Relaxed structures: GeSi3O8

In GeSi3O8, one Si atom in 9 (site 2 of 2) was replaced by Al, Fe or Ag. All runs used one cell of 36 atoms, in which the atoms and the lattice relaxed.

Al substituting for Si (site 2 of 2) in GeSi3O8 (Immm), 1 in 9, relaxed in PBE:
{"group": "Immm", "cell": {"a": 6.059, "b": 6.144, "c": 16.549}, "sites": [["Al", "2a", 0, 0, 0], ["Ge", "2c", 0, 0, 0.5], ["Ge", "4i", 0, 0, 0.1661], ["O", "4g", 0, 0.3144, 0], ["O", "4h", 0, 0.3132, 0.5], ["O", "8l", 0, 0.3086, 0.3313], ["O", "8l", 0, 0.3139, 0.1661], ["O", "8m", 0.1963, 0, 0.4124], ["O", "8m", 0.1973, 0, 0.2543], ["O", "8m", 0.2065, 0, 0.0837], ["Si", "4i", 0, 0, 0.3329], ["Si", "4j", 0, 0.5, 0.0822], ["Si", "4j", 0, 0.5, 0.2486], ["Si", "4j", 0, 0.5, 0.4153]]}

Fe substituting for Si (site 2 of 2) in GeSi3O8 (Immm), 1 in 9, spin-polarized, relaxed in PBE:
{"group": "Immm", "cell": {"a": 6.065, "b": 6.121, "c": 16.574}, "sites": [["Fe", "2a", 0, 0, 0], ["Ge", "2c", 0, 0, 0.5], ["Ge", "4i", 0, 0, 0.1679], ["O", "4g", 0, 0.3149, 0], ["O", "4h", 0, 0.3136, 0.5], ["O", "8l", 0, 0.3098, 0.3326], ["O", "8l", 0, 0.3134, 0.1668], ["O", "8m", 0.197, 0, 0.4127], ["O", "8m", 0.1973, 0, 0.2547], ["O", "8m", 0.2027, 0, 0.0834], ["Si", "4i", 0, 0, 0.3334], ["Si", "4j", 0, 0.5, 0.0848], ["Si", "4j", 0, 0.5, 0.2496], ["Si", "4j", 0, 0.5, 0.4164]]}

Ag substituting for Si (site 2 of 2) in GeSi3O8 (Immm), 1 in 9, spin-polarized, relaxed in PBE:
{"group": "Immm", "cell": {"a": 6.115, "b": 6.202, "c": 16.713}, "sites": [["Ag", "2a", 0, 0, 0], ["Ge", "2c", 0, 0, 0.5], ["Ge", "4i", 0, 0, 0.1709], ["O", "4g", 0, 0.3301, 0], ["O", "4h", 0, 0.3159, 0.5], ["O", "8l", 0, 0.3098, 0.3308], ["O", "8l", 0, 0.3145, 0.1671], ["O", "8m", 0.1953, 0, 0.4123], ["O", "8m", 0.1964, 0, 0.2559], ["O", "8m", 0.2118, 0, 0.0913], ["Si", "4i", 0, 0, 0.334], ["Si", "4j", 0, 0.5, 0.0862], ["Si", "4j", 0, 0.5, 0.2492], ["Si", "4j", 0, 0.5, 0.4148]]}
